Relaxed structures: In4PAs3

In In4PAs3, a fraction x of the In atoms was replaced by Al. Every composition used one cell of 8 atoms with 4 of these sites, and the atoms and the lattice relaxed.

AlIn3PAs3 (Pm), relaxed in PBEsol:
{"group": "Pm", "cell": {"a": 6.877, "b": 4.186, "c": 7.225, "beta": 90.06}, "sites": [["Al", "1a", 0.5052, 0, 0.8408], ["As", "1a", 0.1469, 0, 0.8332], ["As", "1b", 0.1204, 0.5, 0.332], ["As", "1b", 0.6157, 0.5, 0.6818], ["In", "1a", 0.9897, 0, 0.1602], ["In", "1b", 0.5024, 0.5, 0.3274], ["In", "1b", 0.9992, 0.5, 0.6718], ["P", "1a", 0.6185, 0, 0.1528]]}

Al2In2PAs3 (Pm), relaxed in PBEsol:
{"group": "Pm", "cell": {"a": 6.763, "b": 4.096, "c": 7.108, "beta": 90.14}, "sites": [["Al", "1b", 0.0028, 0.5, 0.3368], ["Al", "1b", 0.5042, 0.5, 0.6704], ["As", "1a", 0.1125, 0, 0.1769], ["As", "1b", 0.14, 0.5, 0.6544], ["As", "1b", 0.6399, 0.5, 0.3499], ["In", "1a", 0.501, 0, 0.1642], ["In", "1a", 0.9879, 0, 0.8279], ["P", "1a", 0.6098, 0, 0.8195]]}

Al3InPAs3 (Pm), relaxed in PBEsol:
{"group": "Pm", "cell": {"a": 6.648, "b": 4.033, "c": 6.978, "beta": 90.04}, "sites": [["Al", "1a", 0.5038, 0, 0.8367], ["Al", "1b", 0.0011, 0.5, 0.6678], ["Al", "1b", 0.5035, 0.5, 0.3303], ["As", "1a", 0.133, 0, 0.8199], ["As", "1b", 0.1354, 0.5, 0.3465], ["As", "1b", 0.6296, 0.5, 0.6674], ["In", "1a", 0.9874, 0, 0.1648], ["P", "1a", 0.6042, 0, 0.1666]]}
